Relaxed structures: HfC

In HfC, one Hf atom in 16 was replaced by Al or Sn. All runs used one cell of 32 atoms, in which the atoms and the lattice relaxed.

Al substituting for Hf in HfC (P63/mmc), 1 in 16, relaxed in PBE (GPAW):
{"group": "P-6m2", "cell": {"a": 7.693, "c": 9.26}, "sites": [["Al", "1a", 0, 0, 0], ["C", "1e", "2/3", "1/3", 0], ["C", "1f", "2/3", "1/3", 0.5], ["C", "2g", 0, 0, 0.2536], ["C", "3j", 0.1637, 0.3274, 0], ["C", "3k", 0.1673, 0.3347, 0.5], ["C", "6n", 0.5, 0, 0.2496], ["Hf", "1b", 0, 0, 0.5], ["Hf", "2i", "2/3", "1/3", 0.2503], ["Hf", "3j", 0.5003, 0.0005, 0], ["Hf", "3k", 0.0019, 0.501, 0.5], ["Hf", "6n", 0.1642, 0.3285, 0.2463]]}

Sn substituting for Hf in HfC (P63/mmc), 1 in 16, relaxed in PBE (GPAW):
{"group": "P-6m2", "cell": {"a": 7.723, "c": 9.307}, "sites": [["C", "1e", "2/3", "1/3", 0], ["C", "1f", "2/3", "1/3", 0.5], ["C", "2g", 0, 0, 0.2588], ["C", "3j", 0.1693, 0.3386, 0], ["C", "3k", 0.1679, 0.3359, 0.5], ["C", "6n", 0.5002, 0.0004, 0.2503], ["Hf", "1b", 0, 0, 0.5], ["Hf", "2i", "2/3", "1/3", 0.2511], ["Hf", "3j", 0.5013, 0.0027, 0], ["Hf", "3k", 0.0008, 0.5004, 0.5], ["Hf", "6n", 0.1661, 0.3321, 0.2495], ["Sn", "1a", 0, 0, 0]]}
